Relaxed structures: MgHg3Se2Te2

In MgHg3Se2Te2, one Se atom in 8 was replaced by S or As. All runs used one cell of 32 atoms, in which the atoms and the lattice relaxed.

MgHg3Se2Te2 (Cmm2), relaxed in LDA (CP2K):
{"group": "Cmm2", "cell": {"a": 8.81, "b": 8.867, "c": 6.247}, "sites": [["Hg", "2b", 0, 0.5, 0.9918], ["Hg", "4c", 0.25, 0.25, 0.4826], ["Mg", "2a", 0, 0, 0.0477], ["Se", "4e", 0, 0.255, 0.2456], ["Te", "4d", 0.2375, 0, 0.7521]]}

S substituting for Se in MgHg3Se2Te2 (Cmm2), 1 in 8, relaxed in r2SCAN (our DFT code):
32
Lattice="0.0024 8.94 -6.2836 -0.0024 8.94 6.2836 8.965 0 -6.2869" pbc="T T T"
Hg 6.721 6.731 -9.335
Hg 6.721 11.149 -9.335
Se 6.738 4.471 -7.841
Se 2.259 8.94 -7.835
Se 6.758 8.94 -7.799
Se 6.738 13.408 -7.841
Hg 8.942 4.474 -6.2
Hg 4.485 8.94 -6.219
Hg 8.942 13.406 -6.2
Te 4.476 2.338 -4.757
Te 4.476 15.542 -4.757
Te 4.482 6.596 -4.73
Te 0.014 6.828 -4.737
Te 0.014 11.052 -4.737
Te 4.482 11.284 -4.73
Hg 2.238 2.271 -3.033
Hg 6.735 6.74 -3.039
Hg 2.248 6.751 -3.014
Hg 2.248 11.129 -3.014
Hg 6.735 11.14 -3.039
Hg 2.238 15.608 -3.033
S 2.232 8.94 -1.569
Se 2.234 4.498 -1.521
Se 6.684 8.94 -1.501
Se 2.234 13.382 -1.521
Mg 4.494 4.467 -0.28
Mg 0.106 8.94 -0.337
Mg 4.494 13.413 -0.28
Hg 4.331 8.94 0.031
Te 0.01 6.841 1.529
Te 0.01 11.039 1.529
Mg 0.002 8.94 5.994

S substituting for Se in MgHg3Se2Te2 (Cmm2), 1 in 8, relaxed in PBEsol (our DFT code):
32
Lattice="0.0038 8.8224 -6.2663 -0.0038 8.8224 6.2663 8.9094 0 -6.2718" pbc="T T T"
Hg 6.672 6.631 -9.314
Hg 6.672 11.013 -9.314
Se 6.726 4.414 -7.81
Se 2.277 8.822 -7.803
Se 6.695 8.822 -7.785
Se 6.726 13.231 -7.81
Hg 4.483 8.822 -6.21
Te 4.441 2.311 -4.73
Te 4.443 6.506 -4.701
Te 0.009 6.743 -4.706
Te 0.009 10.902 -4.706
Te 4.443 11.139 -4.701
Te 4.441 15.334 -4.73
Hg 2.218 2.226 -3.031
Hg 6.682 6.633 -3.038
Hg 2.225 6.678 -3
Hg 2.225 10.966 -3
Hg 6.682 11.012 -3.038
Hg 2.218 15.419 -3.031
S 2.255 8.822 -1.555
Se 2.194 4.437 -1.529
Se 6.619 8.822 -1.514
Se 2.194 13.208 -1.529
Mg 0.11 8.822 -0.355
Mg 4.461 4.406 -0.297
Mg 4.461 13.239 -0.297
Hg 4.345 8.822 0.014
Hg 0.002 4.413 0.077
Hg 0.002 13.232 0.077
Te 0 6.756 1.54
Te 0 10.889 1.54
Mg -0.002 8.822 5.959

S substituting for Se in MgHg3Se2Te2 (Cmm2), 1 in 8, relaxed in LDA (CP2K):
32
Lattice="0.0017 8.7882 -6.2335 -0.0017 8.7882 6.2335 8.8421 0 -6.236" pbc="T T T"
Hg 6.632 6.609 -9.253
Hg 6.632 10.967 -9.253
Se 6.67 4.397 -7.779
Se 2.256 8.788 -7.778
Se 6.67 13.179 -7.779
Se 6.634 8.788 -7.747
Hg 8.832 4.393 -6.193
Hg 4.43 8.788 -6.207
Hg 8.832 13.183 -6.193
Te 4.416 2.282 -4.702
Te 4.412 6.498 -4.673
Te 0.015 6.703 -4.683
Te 0.015 10.873 -4.683
Te 4.412 11.079 -4.673
Te 4.416 15.295 -4.702
Hg 2.211 2.226 -3.002
Hg 6.638 6.61 -3.01
Hg 2.213 6.654 -2.971
Hg 2.213 10.923 -2.971
Hg 6.638 10.966 -3.01
Hg 2.211 15.35 -3.002
S 2.236 8.788 -1.556
Se 2.173 4.423 -1.523
Se 6.56 8.788 -1.51
Se 2.173 13.153 -1.523
Mg 4.424 4.391 -0.268
Mg 0.094 8.788 -0.322
Mg 8.837 8.788 -0.297
Mg 4.424 13.185 -0.268
Hg 4.301 8.788 -0.018
Te 0.008 6.708 1.537
Te 0.008 10.868 1.537

As substituting for Se in MgHg3Se2Te2 (Cmm2), 1 in 8, relaxed in r2SCAN (our DFT code):
32
Lattice="-0.0046 8.9538 -6.3237 0.0046 8.9538 6.3237 8.9336 0 -6.3171" pbc="T T T"
Hg 6.761 6.68 -9.41
Hg 6.761 11.228 -9.41
Se 2.2 8.954 -7.867
Se 6.62 8.954 -7.916
Se 6.716 4.492 -7.834
Se 6.716 13.416 -7.834
Mg 8.723 8.954 -6.451
Hg 4.435 8.954 -6.271
Te 4.514 2.3 -4.789
Te 4.444 6.609 -4.76
Te 0.053 6.792 -4.785
Te 0.053 11.116 -4.785
Te 4.444 11.298 -4.76
Te 4.514 15.608 -4.789
Te 8.922 6.768 -4.728
Te 8.922 11.139 -4.728
Hg 2.29 2.207 -3.091
Hg 2.29 15.7 -3.091
Hg 6.674 6.685 -3.028
Hg 2.28 6.943 -2.953
Hg 2.28 10.965 -2.953
Hg 6.674 11.222 -3.028
Se 2.273 4.487 -1.63
Se 2.273 13.421 -1.63
Se 6.666 8.954 -1.549
As 2.072 8.954 -1.405
Mg 4.455 4.485 -0.248
Mg 8.894 8.954 -0.24
Mg 4.455 13.423 -0.248
Hg 4.296 8.954 -0.119
Hg 0.124 4.48 -0.019
Hg 0.124 13.428 -0.019

As substituting for Se in MgHg3Se2Te2 (Cmm2), 1 in 8, relaxed in PBEsol (our DFT code):
32
Lattice="-0.0041 8.8233 -6.3009 0.0041 8.8233 6.3009 8.898 0 -6.2951" pbc="T T T"
Hg 6.738 6.599 -9.372
Hg 6.738 11.048 -9.372
Se 2.222 8.823 -7.855
Se 6.56 8.823 -7.882
Se 6.714 4.424 -7.821
Se 6.714 13.223 -7.821
Mg 8.703 8.823 -6.479
Hg 4.394 8.823 -6.245
Te 4.503 2.279 -4.759
Te 4.503 15.367 -4.759
Te 4.43 6.505 -4.73
Te 0.061 6.71 -4.749
Te 8.895 6.683 -4.704
Te 0.061 10.937 -4.749
Te 8.895 10.963 -4.704
Te 4.43 11.142 -4.73
Hg 2.283 2.194 -3.087
Hg 2.283 15.452 -3.087
Hg 6.654 6.603 -3.026
Hg 6.654 11.043 -3.026
Hg 2.271 6.797 -2.945
Hg 2.271 10.849 -2.945
Se 2.224 4.422 -1.606
Se 2.224 13.225 -1.606
Se 6.615 8.823 -1.537
As 2.103 8.823 -1.411
Mg 4.444 4.418 -0.284
Mg 8.867 8.823 -0.274
Mg 4.444 13.229 -0.284
Hg 4.289 8.823 -0.083
Hg 0.08 4.409 0.004
Hg 0.08 13.237 0.004

As substituting for Se in MgHg3Se2Te2 (Cmm2), 1 in 8, relaxed in LDA (CP2K):
32
Lattice="-0.0056 8.7953 -6.2574 0.0056 8.7953 6.2574 8.8362 0 -6.2494" pbc="T T T"
Hg 6.686 6.579 -9.293
Hg 6.686 11.012 -9.293
Se 6.671 4.41 -7.771
Se 2.216 8.795 -7.806
Se 6.519 8.795 -7.831
Se 6.671 13.18 -7.771
Mg 8.669 8.795 -6.439
Hg 4.376 8.795 -6.22
Te 4.47 2.259 -4.722
Te 4.394 6.5 -4.69
Te 0.057 6.675 -4.719
Te 8.829 6.655 -4.673
Te 0.057 10.915 -4.719
Te 8.829 10.936 -4.673
Te 4.394 11.091 -4.69
Te 4.47 15.332 -4.722
Hg 2.256 2.182 -3.056
Hg 2.256 15.409 -3.056
Hg 6.606 6.579 -2.994
Hg 6.606 11.011 -2.994
Hg 2.237 6.756 -2.912
Hg 2.237 10.834 -2.912
Se 2.209 4.403 -1.602
Se 2.209 13.188 -1.602
Se 6.568 8.795 -1.535
As 2.104 8.795 -1.412
Mg 4.415 4.401 -0.258
Mg 8.811 8.795 -0.266
Mg 4.415 13.189 -0.258
Hg 4.28 8.795 -0.094
Hg 0.078 4.399 -0.019
Hg 0.078 13.191 -0.019
